Relaxed structures: Mg

In pure Mg, every Mg atom was replaced by Be, Co or Zn. Each began in the structure of Mg, and the atoms and the lattice relaxed within its symmetry.

Mg (P63/mmc), relaxed in vdW-DF2 (SIESTA):
{"group": "P6_3/mmc", "cell": {"a": 3.187, "c": 5.18}, "sites": [["Mg", "2c", "1/3", "2/3", 0.25]]}

Be (P63/mmc), relaxed in PBEsol (VASP):
{"group": "P6_3/mmc", "cell": {"a": 2.255, "c": 3.567}, "sites": [["Be", "2c", "1/3", "2/3", 0.25]]}

Zn (P63/mmc), relaxed in PBEsol (VASP):
{"group": "P6_3/mmc", "cell": {"a": 2.619, "c": 4.757}, "sites": [["Zn", "2c", "1/3", "2/3", 0.25]]}

Zn (P63/mmc), relaxed in vdW-DF2 (SIESTA):
{"group": "P6_3/mmc", "cell": {"a": 2.715, "c": 4.926}, "sites": [["Zn", "2c", "1/3", "2/3", 0.25]]}
